Orthorhombic LiLaTi2O6 from first principles

This crystal was modelled from NaLaTi2O6 (Cm; itself made from BaTiO3 by substitution) by replacing Na by Li.

VASP relaxed the cell in PBEsol, with PBE PAW potentials (Li_sv, O, Ti_sv, La), a 520 eV cutoff, Gaussian smearing of 0.02 eV, at least 30 steps in each loop of a response to a field. That geometry also served for the hybrid r2SCANh (VASP). A copy was also relaxed with the machine-learned potential SevenNet-0.

Computing times, on virtual CPUs of a shared Intel Xeon server
Method | k-points | One run
PBEsol (VASP) | 6×6×3 | 92 s on 1 CPU
mBJ (VASP) | 6×6×3 | 17 min on 1 CPU
r2SCANh (VASP) | 4×4×2 | 3.6 min on 12 CPUs
SevenNet-0 | n/a | under 1 s on 1 CPU
One run is the wall time to compute the 10-atom cell from scratch, at fixed geometry with those k-points, plus any analysis of its bands, orbitals and charges, which differs between methods.

A machine-learned potential finds that this structure, once disturbed, distorts and gains at least 45 meV per atom.

The crystal is orthorhombic (Amm2). Its primitive cell in fractional coordinates:
a, b, c = 3.869, 3.869, 7.727 Å; α, β, γ = 90°, 90°, 89.11°
O 0.021 0.5313 0.2637
O 0.5313 0.021 0.2637
O 0.5265 0.5265 0.4971
O 0.021 0.5313 0.7305
O 0.5313 0.021 0.7305
O 0.5378 0.5378 0.9971
Li 0.8895 0.8895 0.9971
Ti 0.4991 0.4991 0.2382
Ti 0.4991 0.4991 0.756
La 0.0012 0.0012 0.4971

At 0 K, SevenNet-0 finds it unstable, with imaginary vibration at the zone centre (down to 200i cm⁻¹).

Property | PBEsol | r2SCANh | SevenNet-0
Band gap (eV) | 2.34 | 3.65 | n/a
Formation energy (eV/atom) | −3.151 | n/a | −3.068
Volume per atom (Å³) | 11.56 | n/a | 12.03
Harmonic-mean electron mass (m_e) | 1.046 | n/a | n/a

In PBEsol the gap is indirect; the valence edge is mainly O p; the conduction edge is mainly Ti d.

A sample of this composition has been made, with a cell that fits P4/mmm (Zhang et al., 2020).